Tetragonal CuGa2Te4 from first principles

The starting structure is a calculated one from the Alexandria database (agm005989123).

How was it computed?
Our DFT code relaxed the cell in r2SCAN, with our DFT code's soft PAW datasets, plane waves to 500 eV, Gaussian smearing of 0.1 eV. That geometry also served for the hybrid HSE06 (our DFT code). A copy was also relaxed with PBEsol (our DFT code) and the machine-learned potential PET-OMAD-S.

Computing times, on virtual CPUs of a shared Intel Xeon server
Method | k-points | One run
r2SCAN (our DFT code) | 9×9×9 | 98 s on 4 CPUs
r2SCAN (VASP) | 9×9×9 | not given
PBEsol (our DFT code) | 9×9×9 | 1.8 min on 2 CPUs
r2SCAN+D4+SOC (our DFT code) | 9×9×9 | 6.5 min on 2 CPUs
HSE06 (our DFT code) | 9×9×9 | 2.8 min on 16 CPUs
HISS (our DFT code) | 9×9×9 | 2.8 min on 16 CPUs
PET-OMAD-S | n/a | under 1 s on 1 CPU
One run is the wall time to compute the 7-atom cell from scratch, at fixed geometry with those k-points, plus any analysis of its bands, orbitals and charges, which differs between methods.

HSE06 tends to make a metal's bands too wide and its moments too large, so a GGA is often nearer to measurement. The density of states is a broadened average over interpolated bands, and can be 20% or more from the value at the Fermi level itself.

Where are the atoms?
data_CuGa2Te4
_symmetry_space_group_name_H-M 'I-42m'
_symmetry_Int_Tables_number 121
_cell_length_a 5.751
_cell_length_b 5.751
_cell_length_c 12.461
_cell_angle_alpha 90
_cell_angle_beta 90
_cell_angle_gamma 90
loop_
_atom_site_label
_atom_site_fract_x
_atom_site_fract_y
_atom_site_fract_z
Cu1 0 0 0
Ga1 0 0.5 0.25
Te1 0.262 0.262 0.1166

What is known of its stability?
At 0 K, PET-OMAD-S finds no imaginary vibration in a supercell of 56 atoms.

What does the calculation predict?
Formation energy (eV/atom): r2SCAN gives −0.307, PBEsol gives −0.200, PET-OMAD-S gives −0.207
Volume per atom (Å³): r2SCAN gives 29.44, PBEsol gives 28.13, PET-OMAD-S gives 28.09
Bulk modulus (GPa): PET-OMAD-S gives 35
Density of states at E_F (states/eV per atom): r2SCAN gives 0.48, HSE06 gives 0.41, PBEsol gives 0.46

It has no band gap in r2SCAN, and the states at the Fermi level are mainly Te p. It has none in HSE06 or HISS either.